Relaxed structures: CoPTe

Films of CoPTe were cut with (001), (010), (100) or (110) faces. Each has the bulk's composition, and bare surfaces. Indices refer to the conventional cell of the ordered crystal (P21/c). The in-plane lattice was held at the bulk's, and all atoms relaxed.

CoPTe (P21/c), relaxed in PBEsol:
{"group": "P2_1/c", "cell": {"a": 5.998, "b": 5.77, "c": 5.96, "beta": 105.68}, "sites": [["Co", "4e", 0.2228, 0.024, 0.2419], ["P", "4e", 0.1268, 0.1357, 0.8695], ["Te", "4e", 0.3458, 0.6281, 0.154]]}

The (001) surface of CoPTe (P21/c), 11.5 Å film, relaxed in PBEsol:
24
Lattice="5.9979 0 0 0 5.7704 0 0 0 22.9794" pbc="T T F"
Te 3.549 2.181 6.627
P 0.46 0.915 6.855
Co 4.588 5.767 7.296
Co 1.272 2.768 7.648
P 5.307 3.728 7.692
Te 2.215 5.051 7.721
Te 4.837 0.749 9.519
P 1.732 2.03 9.555
Co 5.8 3.004 9.939
Co 2.51 0.097 10.175
Te 3.405 3.625 10.657
P 0.553 4.981 10.678
P 2.668 0.79 12.301
Te 5.813 2.146 12.322
Co 0.711 5.674 12.804
Co 3.419 2.766 13.04
P 1.488 3.74 13.424
Te 4.381 5.021 13.46
Te 1.006 0.719 15.258
P 3.911 2.042 15.288
Co 1.949 3.003 15.332
Co 4.631 0.003 15.683
P 2.76 4.855 16.124
Te 5.67 3.59 16.352

The (010) surface of CoPTe (P21/c), 11.5 Å film, relaxed in PBEsol:
24
Lattice="5.9599 0 0 -1.6205 5.7749 0 0 0 23.222" pbc="T T F"
Te 0.362 1.985 6.396
P 2.133 5.235 6.703
Co 0.322 4.417 7.294
Co 4.118 1.33 7.541
Te 3.956 3.804 7.831
P 1.976 0.758 8.046
P 5.016 0.681 9.378
Te 1.022 3.733 9.465
Co 1.101 1.256 10.05
Co 3.282 4.463 10.302
Te 3.363 1.976 10.894
P -0.615 5.011 10.966
Te 0.383 1.976 12.328
P 2.365 5.011 12.256
Co 0.302 4.463 12.92
Co 4.081 1.256 13.172
P 2.036 0.681 13.844
Te 4.002 3.733 13.757
P 4.955 0.758 15.176
Te 0.976 3.804 15.391
Co 1.138 1.33 15.681
Co 3.302 4.417 15.928
P -0.847 5.235 16.519
Te 3.342 1.985 16.826

The (100) surface of CoPTe (P21/c), 11.5 Å film, relaxed in PBEsol:
24
Lattice="5.7704 0 0 0 5.9599 0 0 0 22.7686" pbc="T T F"
Te 3.611 1.181 6.575
Te 5.045 4.161 6.575
Co 0.05 1.982 7.574
Co 2.835 4.962 7.574
P 2.063 2.907 7.694
P 0.822 5.887 7.694
P 4.903 2.502 9.353
P 3.753 5.482 9.353
Co 5.665 0.462 9.793
Co 2.991 3.442 9.793
Te 2.161 1.191 10.516
Te 0.724 4.171 10.516
Te 5.047 0.69 12.252
Te 3.609 3.67 12.252
Co 2.78 1.42 12.975
Co 0.105 4.4 12.975
P 0.868 2.359 13.416
P 2.017 5.339 13.416
P 3.707 1.954 15.074
P 4.948 4.934 15.074
Co 5.72 2.879 15.195
Co 2.935 5.859 15.195
Te 0.725 0.7 16.194
Te 2.16 3.68 16.194

The (110) surface of CoPTe (P21/c), 12.2 Å film, relaxed in PBEsol:
36
Lattice="5.9599 0 0 -1.6205 8.1637 0 0 0 25.0321" pbc="T T F"
Te -0.025 2.455 6.61
Te 0.985 6.112 7.072
Co 3.208 7.196 7.587
P -0.783 8.123 7.616
Co 3.902 2.698 7.941
P 3.935 0.686 8.409
P 1.797 3.188 8.358
Co 1.939 1.057 9.231
P 4.916 3.964 9.403
Co 0.986 4.9 9.456
Te 3.286 5.895 9.599
Te 5.616 1.119 10.388
Te 0.331 7.016 10.555
Te 2.63 2.155 11.358
Co 4.901 3.244 11.508
P 0.982 4.126 11.553
Co 4.059 7.107 11.702
P 3.983 5.028 12.501
P 1.977 7.208 12.531
Co 1.9 5.129 13.33
Co 2.679 0.828 13.524
P -0.982 8.11 13.479
Te 4.95 1.917 13.674
Te -0.331 5.22 14.477
Te 1.964 2.953 14.644
Te 2.674 6.341 15.433
P 2.665 0.109 15.629
Co -0.986 7.336 15.576
Co -0.319 3.016 15.801
P 3.645 3.387 16.623
P 5.783 0.884 16.674
Co 3.679 1.374 17.091
P 0.783 4.113 17.416
Co 2.752 5.04 17.445
Te -0.985 6.125 17.96
Te 1.645 1.617 18.422
